Relaxed structures: Ga4Al3P7

The Al and Ga atoms of Ga4Al3P7 were arranged in different patterns on the sites that they share. All patterns used one cell of 14 atoms with 7 of these sites, and the atoms and the lattice relaxed.

Ga4Al3P7 (R3m), R3m order with 29% unlike pairs, relaxed in PBE (VASP):
{"group": "R3m", "cell": {"a": 3.893, "c": 66.733}, "sites": [["Al", "3a", 0, 0, 0.1428], ["Al", "3a", 0, 0, 0.4286], ["Al", "3a", 0, 0, 0], ["Ga", "3a", 0, 0, 0.2857], ["Ga", "3a", 0, 0, 0.5714], ["Ga", "3a", 0, 0, 0.7143], ["Ga", "3a", 0, 0, 0.8571], ["P", "3a", 0, 0, 0.0356], ["P", "3a", 0, 0, 0.1785], ["P", "3a", 0, 0, 0.3215], ["P", "3a", 0, 0, 0.4643], ["P", "3a", 0, 0, 0.6071], ["P", "3a", 0, 0, 0.7501], ["P", "3a", 0, 0, 0.8928]]}

Ga4Al3P7 (R3m), R3m order with 43% unlike pairs, relaxed in PBE (VASP):
{"group": "R3m", "cell": {"a": 3.893, "c": 66.736}, "sites": [["Al", "3a", 0, 0, 0.4285], ["Al", "3a", 0, 0, 0.8571], ["Al", "3a", 0, 0, 0.9999], ["Ga", "3a", 0, 0, 0.1429], ["Ga", "3a", 0, 0, 0.2857], ["Ga", "3a", 0, 0, 0.5714], ["Ga", "3a", 0, 0, 0.7143], ["P", "3a", 0, 0, 0.0356], ["P", "3a", 0, 0, 0.1786], ["P", "3a", 0, 0, 0.3215], ["P", "3a", 0, 0, 0.4642], ["P", "3a", 0, 0, 0.6071], ["P", "3a", 0, 0, 0.7501], ["P", "3a", 0, 0, 0.8928]]}

Ga4Al3P7 (R3m), R3m order with 14% unlike pairs, relaxed in PBE (VASP):
{"group": "R3m", "cell": {"a": 3.893, "c": 66.732}, "sites": [["Al", "3a", 0, 0, 0.4285], ["Al", "3a", 0, 0, 0.7143], ["Al", "3a", 0, 0, 0], ["Ga", "3a", 0, 0, 0.1428], ["Ga", "3a", 0, 0, 0.2857], ["Ga", "3a", 0, 0, 0.5714], ["Ga", "3a", 0, 0, 0.8571], ["P", "3a", 0, 0, 0.0357], ["P", "3a", 0, 0, 0.1785], ["P", "3a", 0, 0, 0.3215], ["P", "3a", 0, 0, 0.4642], ["P", "3a", 0, 0, 0.6071], ["P", "3a", 0, 0, 0.75], ["P", "3a", 0, 0, 0.8928]]}
